Monoclinic La3Al3N2O6 from first principles

The starting structure is that of Al3NO3 (R-3m), with half of the Al replaced by La in one ordered arrangement.

VASP relaxed the cell in PBEsol, with PBE PAW potentials (N, O, Al, La), a 520 eV cutoff, Gaussian smearing of 0.02 eV, at least 30 steps in each loop of a response to a field. That geometry also served for mBJ (VASP). A copy was also relaxed with the machine-learned potential MACE-MPA-0.

Computing times, on virtual CPUs of a shared server
Method | k-points | One run
PBEsol (VASP) | 5×5×4 | 4.4 min on 2 CPUs
mBJ (VASP) | 5×5×4 | 25 min on 2 CPUs
MACE-MPA-0 | n/a | under 1 s on 1 CPU
One run is the wall time to compute the 14-atom cell from scratch, at fixed geometry with those k-points, plus any analysis of its bands, orbitals and charges, which differs between methods.

Monoclinic, Cm (No. 8), with a = 12.152 Å, b = 5.846 Å, c = 7.157 Å, β = 124.8°
N 2a (0.2904, 0, 0.593), 2a (0.7361, 0, 0.331)
O 2a (0.2992, 0, 0.084), 4b (0.0617, 0.264, 0.841), 2a (0.7241, 0, 0.694), 4b (0.0218, 0.240, 0.312)
Al 2a (0.1293, 0, 0.899), 4b (0.2025, 0.274, 0.487)
La 2a (0.8135, 0, 0.104), 2a (0.4607, 0, 0.505), 2a (0.4747, 0, 0.008)

At 0 K, MACE-MPA-0 finds it unstable, with imaginary vibration at the zone centre (down to 92i cm⁻¹).

Property | Method and value
Band gap (eV) | PBEsol gives 2.40, mBJ gives 3.53
Formation energy (eV/atom) | PBEsol gives −2.646, MACE-MPA-0 gives −2.698
Volume per atom (Å³) | PBEsol gives 14.90, MACE-MPA-0 gives 15.38
Harmonic-mean electron mass (m_e) | PBEsol gives 0.460
Harmonic-mean hole mass (m_e) | PBEsol gives 3.69

In PBEsol the gap is indirect.